Relaxed structures: CoNiSi4

Shear strain was applied to CoNiSi4 between [010] and [001]. The strain is the decrease of the right angle between them, in hundredths of a radian. Indices refer to the conventional cell of the ordered crystal (C2/m). On the cubic axes of the simpler crystal in which Co and Ni aren't told apart, [001] is of the type <211> and [010] is of the type <110>. Only the atoms relaxed in the strained cells.

CoNiSi4 (C2/m), +2.25% shear strain between [010] and [001], relaxed in PBEsol (VASP):
{"group": "P-1", "cell": {"a": 3.77, "b": 6.526, "c": 6.536, "alpha": 99.34, "beta": 91.29, "gamma": 106.56}, "sites": [["Co", "2i", 0.125, 0.2487, 0.3726], ["Ni", "2i", 0.375, 0.7486, 0.1248], ["Si", "2i", 0.0588, 0.1246, 0.6828], ["Si", "2i", 0.1895, 0.3737, 0.0656], ["Si", "2i", 0.3082, 0.6236, 0.4419], ["Si", "2i", 0.4402, 0.8749, 0.8101]]}

CoNiSi4 (C2/m), +4.5% shear strain between [010] and [001], relaxed in PBEsol (VASP):
{"group": "P-1", "cell": {"a": 3.77, "b": 6.519, "c": 6.538, "alpha": 98.97, "beta": 92.58, "gamma": 106.36}, "sites": [["Co", "2i", 0.1257, 0.2487, 0.3726], ["Ni", "2i", 0.3757, 0.7486, 0.1248], ["Si", "2i", 0.0549, 0.1243, 0.6828], ["Si", "2i", 0.1924, 0.3739, 0.0655], ["Si", "2i", 0.3043, 0.6233, 0.4419], ["Si", "2i", 0.4433, 0.8751, 0.8101]]}

CoNiSi4 (C2/m), +6.75% shear strain between [010] and [001], relaxed in PBEsol (VASP):
{"group": "P-1", "cell": {"a": 3.772, "b": 6.512, "c": 6.54, "alpha": 98.61, "beta": 93.87, "gamma": 106.15}, "sites": [["Co", "2i", 0.1263, 0.2487, 0.3725], ["Ni", "2i", 0.3763, 0.7486, 0.1248], ["Si", "2i", 0.0511, 0.1239, 0.6829], ["Si", "2i", 0.1956, 0.3743, 0.0653], ["Si", "2i", 0.3003, 0.6228, 0.4419], ["Si", "2i", 0.4465, 0.8756, 0.81]]}
